Computed properties of Ca6Cu2PdAu3 (Cmmm)

This crystal was modelled from Ca2PdAu (P4/mmm) by replacing 66.7% of the Pd by Cu in an ordered pattern.

Method
Our DFT code relaxed the cell in r2SCAN, with our DFT code's soft PAW datasets, plane waves to 500 eV, Gaussian smearing of 0.1 eV. A copy was also relaxed with the hybrid HSEsol (our DFT code), PBEsol (our DFT code) and the machine-learned potential SevenNet-0.

Computing times, on virtual CPUs of a shared AMD EPYC server
Method | k-points | One run
r2SCAN (our DFT code) | 7×5×7 | 2.9 min on 1 CPU
PBEsol (our DFT code) | 7×5×7 | 96 s on 1 CPU
SCAN (VASP) | 7×5×7 | not given
HSEsol (our DFT code) | 7×5×7 | 61 s on 16 CPUs
SevenNet-0 | n/a | under 1 s on 1 CPU
One run is the wall time to compute the 12-atom cell from scratch, at fixed geometry with those k-points, plus any analysis of its bands, orbitals and charges, which differs between methods.

HSEsol tends to make a metal's bands too wide and its moments too large, so a GGA is often nearer to measurement. HSEsol is HSE06's screened hybrid on PBEsol in place of PBE. The density of states is a broadened average over interpolated bands, and can be 20% or more from the value at the Fermi level itself.

Structure
The crystal is orthorhombic, Cmmm (No. 65), with a = 5.053 Å, b = 15.147 Å, c = 7.111 Å. Its sites are Ca 8n (0, 0.1657, 0.247), 4l (0, 1/2, 0.246); Cu 4i (0, 0.3321, 0); Pd 2a (0, 0, 0); Au 4j (0, 0.3334, 1/2), 2d (0, 0, 1/2).

Stability
At 0 K, PBEsol finds no imaginary vibration at the zone centre, though SevenNet-0 finds a vibration that is very soft or unstable.

Properties
Property | r2SCAN | HSEsol | PBEsol | SevenNet-0
Formation energy (eV/atom) | −0.523 | n/a | −0.481 | −0.568
Volume per atom (Å³) | 22.68 | 22.67 | 21.97 | 23.32
Bulk modulus (GPa) | 51 | n/a | 53 | 47
Density of states within 0.4 eV of E_F (states/eV per atom) | 0.56 | 0.49 | 0.57 | n/a
Shear modulus (GPa) | 22 | n/a | 24 | 18
Debye temperature from elasticity (K) | 218 | n/a | 224 | 197

It has no band gap in r2SCAN. It has none in HSEsol either.